Relaxed structures: Ta3Ti2WN6

Biaxial strain was applied to Ta3Ti2WN6 in the (0001) plane. Positive strain is tensile. The atoms and the rest of the lattice relaxed, so that the only stress is the imposed one.

Ta3Ti2WN6 (P3), relaxed in PBE (VASP):
{"group": "P3", "cell": {"a": 5.174, "c": 5.753}, "sites": [["N", "3d", 0.0005, 0.388, 0.9988], ["N", "3d", 0.001, 0.3858, 0.5016], ["Ta", "1b", "1/3", "2/3", 0.2483], ["Ta", "1c", "2/3", "1/3", 0.2491], ["Ta", "1c", "2/3", "1/3", 0.7513], ["Ti", "1a", 0, 0, 0.9992], ["Ti", "1b", "1/3", "2/3", 0.7507], ["W", "1a", 0, 0, 0.5]]}

Ta3Ti2WN6 (P3), -1.2% biaxial strain in the (0001) plane, relaxed in PBE (VASP):
{"group": "P3", "cell": {"a": 5.112, "c": 5.783}, "sites": [["N", "3d", 0.0008, 0.3889, 0.9985], ["N", "3d", 0.0013, 0.3878, 0.502], ["Ta", "1b", "1/3", "2/3", 0.2483], ["Ta", "1c", "2/3", "1/3", 0.249], ["Ta", "1c", "2/3", "1/3", 0.7514], ["Ti", "1a", 0, 0, 0.9989], ["Ti", "1b", "1/3", "2/3", 0.7507], ["W", "1a", 0, 0, 0.5003]]}

Ta3Ti2WN6 (P3), +1.2% biaxial strain in the (0001) plane, relaxed in PBE (VASP):
{"group": "P3", "cell": {"a": 5.236, "c": 5.725}, "sites": [["N", "3d", 0.0001, 0.3874, 0.9992], ["N", "3d", 0.0007, 0.384, 0.5013], ["Ta", "1b", "1/3", "2/3", 0.2483], ["Ta", "1c", "2/3", "1/3", 0.2491], ["Ta", "1c", "2/3", "1/3", 0.7513], ["Ti", "1a", 0, 0, 0.9996], ["Ti", "1b", "1/3", "2/3", 0.7506], ["W", "1a", 0, 0, 0.4997]]}

Ta3Ti2WN6 (P3), +2.4% biaxial strain in the (0001) plane, relaxed in PBE (VASP):
{"group": "P3", "cell": {"a": 5.298, "c": 5.7}, "sites": [["N", "3d", 0.0003, 0.3823, 0.501], ["N", "3d", 0.3872, 0.0003, 0.9995], ["Ta", "1b", "1/3", "2/3", 0.2482], ["Ta", "1c", "2/3", "1/3", 0.249], ["Ta", "1c", "2/3", "1/3", 0.7514], ["Ti", "1a", 0, 0, 0.9999], ["Ti", "1b", "1/3", "2/3", 0.7506], ["W", "1a", 0, 0, 0.4994]]}

Ta3Ti2WN6 (P3), +2.4% biaxial strain in the (0001) plane, other dimensions held, relaxed in PBE (VASP):
{"group": "P3", "cell": {"a": 5.298, "c": 5.753}, "sites": [["N", "3d", 0, 0.3821, 0.5008], ["N", "3d", 0.3872, 0.0005, 0.9997], ["Ta", "1b", "1/3", "2/3", 0.2482], ["Ta", "1c", "2/3", "1/3", 0.249], ["Ta", "1c", "2/3", "1/3", 0.7514], ["Ti", "1a", 0, 0, 0], ["Ti", "1b", "1/3", "2/3", 0.7506], ["W", "1a", 0, 0, 0.4994]]}
